Monoclinic MnSn4Te2Se3 from first principles

MnSn4Te2Se3 was built from MnSn4Te5 (I4) by replacing 60% of the Te by Se in an ordered pattern.

r2SCAN: meta-GGA DFT (VASP), gave the structure
HSE06: hybrid DFT (VASP), at the r2SCAN geometry
PBEsol: plane-wave DFT (VASP), relaxed for itself

Computing times, on virtual CPUs of a shared Intel Xeon server
Method | k-points | One run
r2SCAN (VASP) | 5×5×5 | not given
r2SCAN (GPAW) | 5×5×5 | 32 min on 8 CPUs
PBEsol (VASP) | 5×5×5 | not given
OFR2 (VASP) | 5×5×5 | not given
revTPSS (VASP) | 5×5×5 | not given
r2SCAN0 (VASP) | 3×3×3 | not given
HSE06 (VASP) | 3×3×3 | not given
PBEsol+DMFT (w2dynamics) | 6×6×6 | not given
One run is the wall time to compute the 10-atom cell from scratch, at fixed geometry with those k-points, plus any analysis of its bands, orbitals and charges, which differs between methods. DMFT's k-points and times are for primitive cells, which can have fewer atoms, and one run covers its bands and all the iterations of its loop.

Spin-orbit coupling is left out of the properties listed below, though the crystal holds Te. The formation energy's elemental references include antiferromagnetic fcc Mn. The spins were started parallel, and another order may lie lower.

{"space_group": "Cm (No. 8)", "abc_angstrom": [13.579, 6.091, 9.562], "angles": [90, 134.38, 90], "sites": [["Mn", "2a", 0.9657, 0, 0.0148], ["Sn", "2a", 0.7623, 0, 0.1841], ["Sn", "2a", 0.5628, 0, 0.4092], ["Sn", "2a", 0.1678, 0, 0.815], ["Sn", "2a", 0.3419, 0, 0.572], ["Te", "2a", 0.4682, 0, 0.004], ["Se", "2a", 0.2348, 0, 0.1723], ["Se", "2a", 0.0645, 0, 0.3798], ["Se", "2a", 0.6943, 0, 0.8282], ["Te", "2a", 0.8638, 0, 0.6206]]}

At 0 K, the machine-learned potential MACE-MPA-0 finds it unstable against strain. Its r2SCAN energy of mixing from MnSn4Te5 and MnSn4Se5 in the I4 structure is +20 meV/atom.

Property | r2SCAN | HSE06 | PBEsol
Band gap (eV) | 0.21 | 0.42 | 0.00
Formation energy (eV/atom) | −0.394 | n/a | −0.295
Spin moment per atom (μB) | 0.50 | 0.50 | 0.50
Volume per atom (Å³) | 28.26 | n/a | 26.79

The r2SCAN gap is so narrow that the bands may be crossed or inverted. Dynamical mean-field theory (PBEsol+DMFT in w2dynamics; U = 6 eV and J = 0.76 eV on Mn d; a static U of 3 eV on Se p and 2 eV on Te p) describes the paramagnet at 600 K. Such results depend on U and J, and a gap is typically 0.6 eV off. The paramagnet is an insulator, whose states are 6% Mn d just below the gap and 0% just above. It has a gap of about 0.4 eV and unscreened d moments of up to 4.8 μB.